Relaxed structures: Bi2STeCl2

In Bi2STeCl2, every Cl atom was replaced by F, Br or I. Each began in the structure of Bi2STeCl2, and the atoms and the lattice relaxed within its symmetry.

Bi2STeCl2 (P3m1), relaxed in optB88-vdW (VASP):
{"group": "P3m1", "cell": {"a": 4.17, "c": 12.284}, "sites": [["Bi", "1a", 0, 0, 0.0085], ["Bi", "1b", "1/3", "2/3", 0.4759], ["Cl", "1c", "2/3", "1/3", 0.3356], ["Cl", "1c", "2/3", "1/3", 0.8663], ["S", "1b", "1/3", "2/3", 0.1193], ["Te", "1a", 0, 0, 0.625]]}

Bi2STeCl2 (P3m1), relaxed in optPBE-vdW (VASP):
{"group": "P3m1", "cell": {"a": 4.193, "c": 12.577}, "sites": [["Bi", "1a", 0, 0, 0.0086], ["Bi", "1b", "1/3", "2/3", 0.4766], ["Cl", "1c", "2/3", "1/3", 0.3383], ["Cl", "1c", "2/3", "1/3", 0.8686], ["S", "1b", "1/3", "2/3", 0.1163], ["Te", "1a", 0, 0, 0.622]]}

Bi2STeCl2 (P3m1), relaxed in LDA (CP2K):
{"group": "P3m1", "cell": {"a": 4.1, "c": 11.724}, "sites": [["Bi", "1a", 0, 0, 0.0095], ["Bi", "1b", "1/3", "2/3", 0.4754], ["Cl", "1c", "2/3", "1/3", 0.3297], ["Cl", "1c", "2/3", "1/3", 0.8619], ["S", "1b", "1/3", "2/3", 0.1255], ["Te", "1a", 0, 0, 0.6285]]}

Bi2STeF2 (P3m1), relaxed in rVV10 (our DFT code):
{"group": "P3m1", "cell": {"a": 4.164, "c": 9.9}, "sites": [["Bi", "1a", 0, 0, 0.9795], ["Bi", "1b", "1/3", "2/3", 0.4433], ["F", "1c", "2/3", "1/3", 0.3598], ["F", "1c", "2/3", "1/3", 0.8952], ["S", "1b", "1/3", "2/3", 0.1214], ["Te", "1a", 0, 0, 0.6313]]}

Bi2STeF2 (P3m1), relaxed in r2SCAN+D3(BJ) (our DFT code):
{"group": "P3m1", "cell": {"a": 4.098, "c": 9.884}, "sites": [["Bi", "1a", 0, 0, 0.9786], ["Bi", "1b", "1/3", "2/3", 0.4438], ["F", "1c", "2/3", "1/3", 0.3622], ["F", "1c", "2/3", "1/3", 0.8978], ["S", "1b", "1/3", "2/3", 0.1191], ["Te", "1a", 0, 0, 0.629]]}

Bi2STeF2 (P3m1), relaxed in optB88-vdW (VASP):
{"group": "P3m1", "cell": {"a": 4.131, "c": 9.903}, "sites": [["Bi", "1a", 0, 0, 0.979], ["Bi", "1b", "1/3", "2/3", 0.4435], ["F", "1c", "2/3", "1/3", 0.3603], ["F", "1c", "2/3", "1/3", 0.8955], ["S", "1b", "1/3", "2/3", 0.1212], ["Te", "1a", 0, 0, 0.6309]]}

Bi2STeF2 (P3m1), relaxed in optPBE-vdW (VASP):
{"group": "P3m1", "cell": {"a": 4.15, "c": 10.086}, "sites": [["Bi", "1a", 0, 0, 0.98], ["Bi", "1b", "1/3", "2/3", 0.4457], ["F", "1c", "2/3", "1/3", 0.3612], ["F", "1c", "2/3", "1/3", 0.8948], ["S", "1b", "1/3", "2/3", 0.1193], ["Te", "1a", 0, 0, 0.6295]]}

Bi2STeF2 (P3m1), relaxed in LDA (CP2K):
{"group": "P3m1", "cell": {"a": 4.061, "c": 9.731}, "sites": [["Bi", "1a", 0, 0, 0.9807], ["Bi", "1b", "1/3", "2/3", 0.4449], ["F", "1c", "2/3", "1/3", 0.3568], ["F", "1c", "2/3", "1/3", 0.8932], ["S", "1b", "1/3", "2/3", 0.1233], ["Te", "1a", 0, 0, 0.6316]]}

Bi2STeBr2 (P3m1), relaxed in rVV10 (our DFT code):
{"group": "P3m1", "cell": {"a": 4.237, "c": 12.746}, "sites": [["Bi", "1a", 0, 0, 0.0136], ["Bi", "1b", "1/3", "2/3", 0.4825], ["Br", "1c", "2/3", "1/3", 0.3306], ["Br", "1c", "2/3", "1/3", 0.8598], ["S", "1b", "1/3", "2/3", 0.1186], ["Te", "1a", 0, 0, 0.6255]]}

Bi2STeBr2 (P3m1), relaxed in r2SCAN+D3(BJ) (our DFT code):
{"group": "P3m1", "cell": {"a": 4.172, "c": 12.96}, "sites": [["Bi", "1a", 0, 0, 0.0128], ["Bi", "1b", "1/3", "2/3", 0.4825], ["Br", "1c", "2/3", "1/3", 0.3358], ["Br", "1c", "2/3", "1/3", 0.8647], ["S", "1b", "1/3", "2/3", 0.114], ["Te", "1a", 0, 0, 0.6207]]}

Bi2STeBr2 (P3m1), relaxed in optB88-vdW (VASP):
{"group": "P3m1", "cell": {"a": 4.203, "c": 12.914}, "sites": [["Bi", "1a", 0, 0, 0.0129], ["Bi", "1b", "1/3", "2/3", 0.482], ["Br", "1c", "2/3", "1/3", 0.3332], ["Br", "1c", "2/3", "1/3", 0.8624], ["S", "1b", "1/3", "2/3", 0.1169], ["Te", "1a", 0, 0, 0.6231]]}

Bi2STeBr2 (P3m1), relaxed in optPBE-vdW (VASP):
{"group": "P3m1", "cell": {"a": 4.23, "c": 13.211}, "sites": [["Bi", "1a", 0, 0, 0.0128], ["Bi", "1b", "1/3", "2/3", 0.4825], ["Br", "1c", "2/3", "1/3", 0.3363], ["Br", "1c", "2/3", "1/3", 0.8649], ["S", "1b", "1/3", "2/3", 0.1138], ["Te", "1a", 0, 0, 0.6202]]}

Bi2STeBr2 (P3m1), relaxed in LDA (CP2K):
{"group": "P3m1", "cell": {"a": 4.126, "c": 12.405}, "sites": [["Bi", "1a", 0, 0, 0.0139], ["Bi", "1b", "1/3", "2/3", 0.4814], ["Br", "1c", "2/3", "1/3", 0.3281], ["Br", "1c", "2/3", "1/3", 0.859], ["S", "1b", "1/3", "2/3", 0.1225], ["Te", "1a", 0, 0, 0.6256]]}

Bi2STeI2 (P3m1), relaxed in rVV10 (our DFT code):
{"group": "P3m1", "cell": {"a": 4.313, "c": 13.497}, "sites": [["Bi", "1a", 0, 0, 0.0188], ["Bi", "1b", "1/3", "2/3", 0.4892], ["I", "1c", "2/3", "1/3", 0.3286], ["I", "1c", "2/3", "1/3", 0.8571], ["S", "1b", "1/3", "2/3", 0.1147], ["Te", "1a", 0, 0, 0.6221]]}

Bi2STeI2 (P3m1), relaxed in r2SCAN+D3(BJ) (our DFT code):
{"group": "P3m1", "cell": {"a": 4.25, "c": 13.703}, "sites": [["Bi", "1a", 0, 0, 0.0178], ["Bi", "1b", "1/3", "2/3", 0.4892], ["I", "1c", "2/3", "1/3", 0.334], ["I", "1c", "2/3", "1/3", 0.8618], ["S", "1b", "1/3", "2/3", 0.1101], ["Te", "1a", 0, 0, 0.6176]]}

Bi2STeI2 (P3m1), relaxed in optB88-vdW (VASP):
{"group": "P3m1", "cell": {"a": 4.282, "c": 13.645}, "sites": [["Bi", "1a", 0, 0, 0.018], ["Bi", "1b", "1/3", "2/3", 0.4887], ["I", "1c", "2/3", "1/3", 0.3313], ["I", "1c", "2/3", "1/3", 0.8596], ["S", "1b", "1/3", "2/3", 0.113], ["Te", "1a", 0, 0, 0.6199]]}

Bi2STeI2 (P3m1), relaxed in optPBE-vdW (VASP):
{"group": "P3m1", "cell": {"a": 4.311, "c": 13.95}, "sites": [["Bi", "1a", 0, 0, 0.0178], ["Bi", "1b", "1/3", "2/3", 0.4891], ["I", "1c", "2/3", "1/3", 0.3344], ["I", "1c", "2/3", "1/3", 0.8622], ["S", "1b", "1/3", "2/3", 0.11], ["Te", "1a", 0, 0, 0.617]]}

Bi2STeI2 (P3m1), relaxed in LDA (CP2K):
{"group": "P3m1", "cell": {"a": 4.2, "c": 13.164}, "sites": [["Bi", "1a", 0, 0, 0.0185], ["Bi", "1b", "1/3", "2/3", 0.4878], ["I", "1c", "2/3", "1/3", 0.3274], ["I", "1c", "2/3", "1/3", 0.8572], ["S", "1b", "1/3", "2/3", 0.1179], ["Te", "1a", 0, 0, 0.6217]]}

Bi2STeBr2 (P3m1), held on the lattice of Bi2STeCl2, relaxed in HSE06+D3 (VASP):
{"group": "P3m1", "cell": {"a": 4.135, "c": 12.626}, "sites": [["Bi", "1a", 0, 0, 0.0122], ["Bi", "1b", "1/3", "2/3", 0.4832], ["Br", "1c", "2/3", "1/3", 0.3341], ["Br", "1c", "2/3", "1/3", 0.8615], ["S", "1b", "1/3", "2/3", 0.1154], ["Te", "1a", 0, 0, 0.6241]]}

Bi2STeBr2 (P3m1), held on the lattice of Bi2STeCl2, relaxed in rVV10 (our DFT code):
{"group": "P3m1", "cell": {"a": 4.208, "c": 12.108}, "sites": [["Bi", "1a", 0, 0, 0.0145], ["Bi", "1b", "1/3", "2/3", 0.482], ["Br", "1c", "2/3", "1/3", 0.3243], ["Br", "1c", "2/3", "1/3", 0.8546], ["S", "1b", "1/3", "2/3", 0.1239], ["Te", "1a", 0, 0, 0.6313]]}

Bi2STeBr2 (P3m1), held on the lattice of Bi2STeCl2, relaxed in r2SCAN+D3(BJ) (our DFT code):
{"group": "P3m1", "cell": {"a": 4.144, "c": 12.326}, "sites": [["Bi", "1a", 0, 0, 0.0136], ["Bi", "1b", "1/3", "2/3", 0.4822], ["Br", "1c", "2/3", "1/3", 0.3292], ["Br", "1c", "2/3", "1/3", 0.859], ["S", "1b", "1/3", "2/3", 0.1196], ["Te", "1a", 0, 0, 0.6269]]}

Bi2STeBr2 (P3m1), held on the lattice of Bi2STeCl2, relaxed in optB88-vdW (VASP):
{"group": "P3m1", "cell": {"a": 4.169, "c": 12.286}, "sites": [["Bi", "1a", 0, 0, 0.0135], ["Bi", "1b", "1/3", "2/3", 0.4818], ["Br", "1c", "2/3", "1/3", 0.3267], ["Br", "1c", "2/3", "1/3", 0.8565], ["S", "1b", "1/3", "2/3", 0.1225], ["Te", "1a", 0, 0, 0.6295]]}

Bi2STeBr2 (P3m1), held on the lattice of Bi2STeCl2, relaxed in optPBE-vdW (VASP):
{"group": "P3m1", "cell": {"a": 4.193, "c": 12.576}, "sites": [["Bi", "1a", 0, 0, 0.0134], ["Bi", "1b", "1/3", "2/3", 0.4825], ["Br", "1c", "2/3", "1/3", 0.3296], ["Br", "1c", "2/3", "1/3", 0.8587], ["S", "1b", "1/3", "2/3", 0.1195], ["Te", "1a", 0, 0, 0.6268]]}

Bi2STeBr2 (P3m1), held on the lattice of Bi2STeCl2, relaxed in LDA (CP2K):
{"group": "P3m1", "cell": {"a": 4.1, "c": 11.724}, "sites": [["Bi", "1a", 0, 0, 0.0149], ["Bi", "1b", "1/3", "2/3", 0.4811], ["Br", "1c", "2/3", "1/3", 0.3212], ["Br", "1c", "2/3", "1/3", 0.853], ["S", "1b", "1/3", "2/3", 0.1283], ["Te", "1a", 0, 0, 0.632]]}
